Magnetic moments of MgCuFeF6 (P321)

The starting structure is that of LiMgAlF6 (P321), with Al replaced by Fe, and Li replaced by Cu.

VASP relaxed the atoms and the lattice in PBE+U, with PBE PAW potentials (F, Mg, Fe_pv, Cu), a 520 eV cutoff, Gaussian smearing of 0.05 eV, U = 5.3 eV on Fe d and 3×3×5 k-points along the computed cell's own vectors. r2SCAN was run once at that geometry, with no U, from the same starting spins. The spins are collinear and spin–orbit coupling is left out, so no moment has an orbital part. An atom's moment is the part within a sphere round it, so the atoms' moments needn't add up to the cell's. In a test, such moments on V to Ni lay typically 0.2 to 0.4 μB from measured ordered moments. In a test, a search of spin orders like the one below ended with antiparallel spins for three in four known antiferromagnets, and with parallel ones for seven in eight ferromagnets.

Computing times, on virtual CPUs of a shared server
Method | k-points | Work | Runs | Total CPU time
PBE+U (VASP) | 3×3×5 | 1 cell of 27 atoms, relaxed | 6 | 26 h
r2SCAN (VASP) | 3×3×5 | 1 cell of 27 atoms, fixed geometry | 1 | 10 h
A total includes any relaxation, mostly from another method's geometry, and further runs for band edges, spin states, other properties or references, whose cells and meshes can differ.

The PBE+U formation energy is against the pure elements, each relaxed by the same method but with no U on Fe. It includes the fitted corrections of Wang et al. (2021) that the Materials Project uses: −0.462 eV for each F and −2.256 eV for each Fe. In a test on known compounds, such values lay typically 0.05 eV per atom from measured enthalpies, and over 0.18 in one case of ten. It doesn't show whether the crystal is stable against other compounds.

Net spin moment of the 27-atom cell: PBE+U gives 15.00 μB, r2SCAN gives 15.00 μB
Formation energy: PBE+U gives −2.694 eV/atom
Volume: PBE+U gives 12.04 Å³ per atom

In PBE+U the state given has parallel spins, and a gap at the computed k-points. Its spins started with sizes of 5 μB on Fe and 1 μB on Cu. The crystal was first relaxed from a start with parallel spins, and two other patterns of signs were then tried at that geometry. The first state is the one given. The nearest other had antiparallel spins that don't cancel, with a net moment of 5.18 μB for this cell, and lay 9 meV per atom of Fe above it. So small a difference leaves the true order open. The relaxation kept the symmetry of the atoms and their starting spins. Any distortions of under 0.02 Å were then averaged out.

The crystal is trigonal, P321 (No. 150), with a = 8.912 Å, c = 4.726 Å. These and the sites are of the conventional cell, and the computed one has 27 atoms.

Element | Site | Position | Spin moment in PBE+U (μB) | Spin moment in r2SCAN (μB)
F | 6g | 0.0926, 0.2201, 0.2204 | 0.06 | 0.08
F | 6g | 0.1210, 0.5658, 0.2555 | 0.06 | 0.08
F | 6g | 0.4574, 0.2075, 0.2633 | 0.07 | 0.08
Mg | 3e | 0, 0.3588, 0 | 0.00 | 0.00
Fe | 1a | 0, 0, 0 | 4.22 | 4.07
Fe | 2d | 1/3, 2/3, 0.4965 | 4.33 | 4.15
Cu | 3f | 0, 0.6981, 1/2 | 0.24 | 0.32